Trigonal TaMoNiAl9 from first principles

The starting structure is that of MoAl5 (R-3c), with 1/2 of the Mo replaced by Ta and 1/10 of the Al replaced by Ni in one ordered arrangement.

How was it computed?
VASP relaxed the cell in r2SCAN, with PBE PAW potentials (Al, Ni, Mo_sv, Ta_pv), a 450 eV cutoff, Gaussian smearing of 0.1 eV. A copy was also relaxed with the machine-learned potential PET-OMat-S.

Computing times, on virtual CPUs of a shared Intel Xeon server
Method | k-points | One run
r2SCAN (VASP) | 8×8×8 | not given
rMS-RPBEl (VASP) | 8×8×8 | not given
PET-OMat-S | n/a | under 1 s on 1 CPU
PBEsol+DMFT (w2dynamics) | 8×8×8 | 14 min on 8 CPUs
One run is the wall time to compute the 12-atom cell from scratch, at fixed geometry with those k-points, plus any analysis of its bands, orbitals and charges, which differs between methods. DMFT's k-points and times are for primitive cells, which can have fewer atoms, and one run covers its bands and all the iterations of its loop.

The properties listed below are for a state with no moment on Ni. The density of states is a broadened average over interpolated bands, and can be 20% or more from the value at the Fermi level itself.

What does the calculation predict?
Formation energy (eV/atom): r2SCAN gives −0.228, PET-OMat-S gives −0.211
Volume per atom (Å³): r2SCAN gives 15.01, PET-OMat-S gives 15.35
Bulk modulus (GPa): PET-OMat-S gives 123
Density of states within 0.4 eV of E_F (states/eV per atom): r2SCAN gives 0.44

It has no band gap in r2SCAN. The force field EAM disagrees on the bulk modulus, giving 69 GPa. Dynamical mean-field theory (PBEsol+DMFT in w2dynamics; U = 3.2 eV and J = 0.53 eV on Mo d; U = 8.5 eV and J = 0.93 eV on Ni d) describes the paramagnet at 600 K. Such results depend on U and J. The paramagnet is a Fermi liquid. It has a mass enhancement of 1.1 and no large unscreened d moment.

What is known of its stability?
At 0 K, PET-OMat-S finds no imaginary vibration in a supercell of 48 atoms.

Where are the atoms?
data_TaMoNiAl9
_symmetry_space_group_name_H-M 'R3'
_symmetry_Int_Tables_number 146
_cell_length_a 4.873
_cell_length_b 4.873
_cell_length_c 26.281
_cell_angle_alpha 90
_cell_angle_beta 90
_cell_angle_gamma 120
loop_
_atom_site_label
_atom_site_fract_x
_atom_site_fract_y
_atom_site_fract_z
Al1 0 0 0.331
Al2 0.3345 0.3259 0.0844
Al3 0.3476 0.0165 0.2492
Al4 0 0 0.169
Al5 0 0 0.6685
Ni1 0 0 0.8299
Mo1 0 0 0.0005
Ta1 0 0 0.5005